Relaxed structures from a DFT study of InGaZnO4 (R3m) with Si on 25% of the In sites (3.1×10²¹ cm⁻³); crystal with Ga and Zn in separate layers, periodic array of neutral dopants, at the undoped r2SCAN lattice

They can include metastable forms, forms that only their symmetry keeps from distorting, and reference structures, such as a clean host or a free molecule. Many lattices were held, and may come from another functional.

A doped cell (Ga4In3Zn4SiO16), relaxed in r2SCAN on the undoped crystal's lattice:
{"group": "R3m", "cell": {"a": 6.621, "c": 25.765}, "sites": [["Ga", "3a", 0, 0, 0.5662], ["Ga", "9b", 0.0041, 0.5021, 0.5688], ["In", "9b", 0.0027, 0.5013, 0.7862], ["O", "3a", 0, 0, 0.0799], ["O", "3a", 0, 0, 0.4884], ["O", "3a", 0, 0, 0.6411], ["O", "3a", 0, 0, 0.9114], ["O", "9b", 0.0058, 0.5029, 0.8954], ["O", "9b", 0.0567, 0.5284, 0.4908], ["O", "9b", 0.1718, 0.3435, 0.9803], ["O", "9b", 0.1947, 0.3894, 0.414], ["Si", "3a", 0, 0, 0.7853], ["Zn", "3a", 0, 0, 0.9996], ["Zn", "9b", 0.1707, 0.3414, 0.3373]]}
